Relaxed structures: LaNbS4

In LaNbS4, a fraction x of the La atoms was replaced by Lu. Every composition used one cell of 12 atoms with 2 of these sites, and the atoms and the lattice relaxed.

LaNbS4 (I41/a), relaxed in optB88-vdW (CP2K):
{"group": "I4_1/a", "origin": 2, "cell": {"a": 6.441, "c": 14.527}, "sites": [["La", "4b", 0, 0.25, 0.625], ["Nb", "4a", 0, 0.25, 0.125], ["S", "16f", 0.152, 0.4878, 0.7911]]}

LaLuNb2S8 (I-4), unstable to distortion according to a learned potential, relaxed in PBEsol (our DFT code):
{"group": "I-4", "cell": {"a": 6.251, "c": 13.88}, "sites": [["La", "2a", 0, 0, 0], ["Lu", "2c", 0, 0.5, 0.25], ["Nb", "2b", 0, 0, 0.5], ["Nb", "2d", 0, 0.5, 0.75], ["S", "8g", 0.1557, 0.7381, 0.4086], ["S", "8g", 0.1691, 0.2284, 0.831]]}

LaLuNb2S8 (I-4), unstable to distortion according to a learned potential, relaxed in TM (VASP):
{"group": "I-4", "cell": {"a": 6.294, "c": 13.991}, "sites": [["La", "2a", 0, 0, 0], ["Lu", "2c", 0, 0.5, 0.25], ["Nb", "2b", 0, 0, 0.5], ["Nb", "2d", 0, 0.5, 0.75], ["S", "8g", 0.154, 0.7376, 0.4099], ["S", "8g", 0.1679, 0.2292, 0.8302]]}

LaLuNb2S8 (I-4), unstable to distortion according to a learned potential, relaxed in optB88-vdW (CP2K):
{"group": "I-4", "cell": {"a": 6.323, "c": 14.141}, "sites": [["La", "2a", 0, 0, 0], ["Lu", "2c", 0, 0.5, 0.25], ["Nb", "2b", 0, 0, 0.5], ["Nb", "2d", 0, 0.5, 0.75], ["S", "8g", 0.1523, 0.7365, 0.4104], ["S", "8g", 0.1668, 0.2271, 0.8291]]}

LuNbS4 (I41/a), unstable to distortion according to a learned potential, relaxed in PBEsol (our DFT code):
{"group": "I4_1/a", "origin": 2, "cell": {"a": 6.163, "c": 13.427}, "sites": [["Lu", "4b", 0, 0.25, 0.625], ["Nb", "4a", 0, 0.25, 0.125], ["S", "16f", 0.1704, 0.4781, 0.7877]]}

LuNbS4 (I41/a), unstable to distortion according to a learned potential, relaxed in TM (VASP):
{"group": "I4_1/a", "origin": 2, "cell": {"a": 6.202, "c": 13.606}, "sites": [["Lu", "4b", 0, 0.25, 0.625], ["Nb", "4a", 0, 0.25, 0.125], ["S", "16f", 0.1677, 0.4775, 0.7893]]}
